NaFeAs2O7 (C2)

The starting structure is that of LiScAs2O7 (C2), with Sc replaced by Fe, and Li replaced by Na.

VASP relaxed the atoms and the lattice in PBE+U, with PBE PAW potentials (O, Na_pv, Fe_pv, As), a 520 eV cutoff, Gaussian smearing of 0.05 eV, U = 5.3 eV on Fe d and 5×4×2 k-points along the computed cell's own vectors. r2SCAN was run once at that geometry, with no U, from the same starting spins. The spins are collinear and spin–orbit coupling is left out, so no moment has an orbital part. An atom's moment is the part within a sphere round it, so the atoms' moments needn't add up to the cell's. In a test, such moments on V to Ni lay typically 0.2 to 0.4 μB from measured ordered moments. In a test, a search of spin orders like the one below ended with antiparallel spins for three in four known antiferromagnets, and with parallel ones for seven in eight ferromagnets.

Computing times, on virtual CPUs of a shared server
Method | k-points | Work | Runs | Total CPU time
PBE+U (VASP) | 5×4×2 | 1 cell of 22 atoms, relaxed | 8 | 2 h
r2SCAN (VASP) | 5×4×2 | 1 cell of 22 atoms, fixed geometry | 1 | 47 min
A total includes any relaxation, mostly from another method's geometry, and further runs for band edges, spin states, other properties or references, whose cells and meshes can differ.

The PBE+U formation energy is against the pure elements, each relaxed by the same method but with no U on Fe. It includes the fitted corrections of Wang et al. (2021) that the Materials Project uses: −0.687 eV for each O and −2.256 eV for each Fe. In a test on known compounds, such values lay typically 0.05 eV per atom from measured enthalpies, and over 0.18 in one case of ten. It doesn't show whether the crystal is stable against other compounds.

The crystal is monoclinic (C2). Its 22-atom cell in fractional coordinates:
a, b, c = 4.793, 5.552, 11.105 Å; α, β, γ = 102.49°, 97.24°, 97.24°
O 0.2739 0.6674 0.2845
O 0.7501 0.0442 0.3097
O 0.5 0.9548 0.0226
O 0.1891 0.1642 0.1854
O 0.8109 0.6291 0.4179
O 0.7261 0.431 0.1663
O 0.2499 0.3806 0.4779
O 0.2739 0.6674 0.7845
O 0.7501 0.0442 0.8097
O 0.5 0.9548 0.5226
O 0.1891 0.1642 0.6854
O 0.8109 0.6291 0.9179
O 0.7261 0.431 0.6663
O 0.2499 0.3806 0.9779
Na 0 0.7567 0.1217
Na 0 0.7567 0.6217
Fe 0 0.3711 0.3144
Fe 0 0.3711 0.8144
As 0.5879 0.8214 0.3724
As 0.4121 0.2553 0.0893
As 0.5879 0.8214 0.8724
As 0.4121 0.2553 0.5893

Spin moments in μB, in the same order of atoms:
PBE+U: 0.07 0.07 0.00 0.07 0.08 0.06 0.05 −0.07 −0.07 0.00 −0.07 −0.08 −0.06 −0.05 0.00 0.00 4.35 −4.35 0.02 0.00 −0.02 0.00
r2SCAN: 0.09 0.09 0.00 0.09 0.10 0.07 0.07 −0.09 −0.09 0.00 −0.09 −0.10 −0.07 −0.07 0.00 0.00 4.18 −4.18 0.02 0.00 −0.02 0.00

Property | Method and value
Net spin moment of the 22-atom cell | PBE+U gives 0.00 μB, r2SCAN gives 0.00 μB
Formation energy | PBE+U gives −1.801 eV/atom
Volume | PBE+U gives 12.85 Å³ per atom

In PBE+U the state given has antiparallel spins that cancel, and a gap at the computed k-points. Its spins started with sizes of 5 μB on Fe. The cell was doubled to hold this order. The crystal was first relaxed from a start with parallel spins, and two other patterns of signs were then tried at that geometry. The lower lay 9 meV per atom of Fe below the first state, so it was relaxed in its turn and is the one given. The first had parallel spins, with a net moment of 10.00 μB for this cell. So small a difference leaves the true order open. The relaxation kept the symmetry of the atoms and their starting spins. Any distortions of under 0.02 Å were then averaged out.